Relaxed structures: Hf2ZrTiSi4

In Hf2ZrTiSi4, every Hf atom was replaced by V, Mo or Ta. Each began in the structure of Hf2ZrTiSi4, and the atoms and the lattice relaxed within its symmetry.

V2ZrTiSi4 (Pm), relaxed in PBEsol (VASP):
{"group": "Pm", "cell": {"a": 4.955, "b": 3.653, "c": 6.389, "beta": 90.81}, "sites": [["Si", "1a", 0.1468, 0, 0.5379], ["Si", "1a", 0.3459, 0, 0.0503], ["Si", "1b", 0.6397, 0.5, 0.9705], ["Si", "1b", 0.8648, 0.5, 0.4423], ["Ti", "1a", 0.8688, 0, 0.1749], ["V", "1b", 0.1244, 0.5, 0.8248], ["V", "1b", 0.3749, 0.5, 0.3224], ["Zr", "1a", 0.6347, 0, 0.677]]}

Mo2ZrTiSi4 (Pm), relaxed in PBEsol (VASP):
{"group": "Pm", "cell": {"a": 4.927, "b": 3.893, "c": 6.188, "beta": 91.08}, "sites": [["Mo", "1b", 0.1315, 0.5, 0.8258], ["Mo", "1b", 0.3651, 0.5, 0.3217], ["Si", "1a", 0.1445, 0, 0.5334], ["Si", "1a", 0.3512, 0, 0.056], ["Si", "1b", 0.6387, 0.5, 0.9695], ["Si", "1b", 0.8656, 0.5, 0.443], ["Ti", "1a", 0.8649, 0, 0.1738], ["Zr", "1a", 0.6384, 0, 0.6768]]}

Ta2ZrTiSi4 (Pm), relaxed in PBEsol (VASP):
{"group": "Pm", "cell": {"a": 5.054, "b": 3.723, "c": 6.545, "beta": 90.74}, "sites": [["Si", "1a", 0.1358, 0, 0.5387], ["Si", "1a", 0.3567, 0, 0.048], ["Si", "1b", 0.645, 0.5, 0.9687], ["Si", "1b", 0.862, 0.5, 0.4438], ["Ta", "1b", 0.1264, 0.5, 0.825], ["Ta", "1b", 0.3722, 0.5, 0.3238], ["Ti", "1a", 0.8733, 0, 0.1753], ["Zr", "1a", 0.6287, 0, 0.6766]]}

Ta2ZrTiSi4 (Pm), held on the lattice of Hf2ZrTiSi4, relaxed in r2SCAN (VASP):
{"group": "Pm", "cell": {"a": 5.2, "b": 3.742, "c": 6.822, "beta": 90.57}, "sites": [["Si", "1a", 0.1365, 0, 0.5397], ["Si", "1a", 0.356, 0, 0.0481], ["Si", "1b", 0.6431, 0.5, 0.9674], ["Si", "1b", 0.864, 0.5, 0.4439], ["Ta", "1b", 0.1238, 0.5, 0.8249], ["Ta", "1b", 0.3762, 0.5, 0.3227], ["Ti", "1a", 0.8735, 0, 0.1761], ["Zr", "1a", 0.627, 0, 0.6771]]}

Ta2ZrTiSi4 (Pm), held on the lattice of Hf2ZrTiSi4, relaxed in PBEsol (VASP):
{"group": "Pm", "cell": {"a": 5.175, "b": 3.729, "c": 6.776, "beta": 90.61}, "sites": [["Si", "1a", 0.1379, 0, 0.5399], ["Si", "1a", 0.3544, 0, 0.048], ["Si", "1b", 0.6453, 0.5, 0.9676], ["Si", "1b", 0.8618, 0.5, 0.4436], ["Ta", "1b", 0.1243, 0.5, 0.8247], ["Ta", "1b", 0.3749, 0.5, 0.3228], ["Ti", "1a", 0.8738, 0, 0.1761], ["Zr", "1a", 0.6277, 0, 0.6772]]}
